Relaxed structures: GaAl3N4

In strained GaAl3N4, one N atom in 16 (site 2 of 4) was replaced by C or O. All runs used one cell of 32 atoms, in which the atoms and the lattice normal to the strained plane relaxed.

C substituting for N (site 2 of 4) in GaAl3N4 (P3m1), under +3% of biaxial strain in the (0001) plane, 1 in 16, spin-polarized, relaxed in PBEsol (VASP):
{"group": "P3m1", "cell": {"a": 6.447, "c": 9.953}, "sites": [["Al", "1a", 0, 0, 0.505], ["Al", "1c", "2/3", "1/3", 0.2543], ["Al", "1c", "2/3", "1/3", 0.7493], ["Al", "3d", 0.1664, 0.3328, 0.2573], ["Al", "3d", 0.1699, 0.3397, 0.7464], ["Al", "3d", 0.5005, 0.001, 0.5008], ["C", "1a", 0, 0, 0.8032], ["Ga", "1a", 0, 0, 0.0017], ["Ga", "3d", 0.0011, 0.5005, 0.0017], ["N", "1a", 0, 0, 0.3121], ["N", "1c", "2/3", "1/3", 0.062], ["N", "1c", "2/3", "1/3", 0.557], ["N", "3d", 0.0002, 0.5001, 0.8027], ["N", "3d", 0.1675, 0.335, 0.0655], ["N", "3d", 0.1682, 0.3364, 0.5542], ["N", "3d", 0.5006, 0.0013, 0.3097]]}

O substituting for N (site 2 of 4) in GaAl3N4 (P3m1), under +3% of biaxial strain in the (0001) plane, 1 in 16, relaxed in PBEsol (VASP):
{"group": "P3m1", "cell": {"a": 6.447, "c": 9.999}, "sites": [["Al", "1a", 0, 0, 0.5011], ["Al", "1c", "2/3", "1/3", 0.255], ["Al", "1c", "2/3", "1/3", 0.7483], ["Al", "3d", 0.1679, 0.3358, 0.2569], ["Al", "3d", 0.1698, 0.3396, 0.7461], ["Al", "3d", 0.5005, 0.001, 0.5012], ["Ga", "1a", 0, 0, 0.0127], ["Ga", "3d", 0.5002, 0.0004, 0.0022], ["N", "1a", 0, 0, 0.3099], ["N", "1c", "2/3", "1/3", 0.0632], ["N", "1c", "2/3", "1/3", 0.5578], ["N", "3d", 0, 0.5, 0.8027], ["N", "3d", 0.167, 0.334, 0.5562], ["N", "3d", 0.1685, 0.337, 0.065], ["N", "3d", 0.5008, 0.0015, 0.3113], ["O", "1a", 0, 0, 0.7874]]}
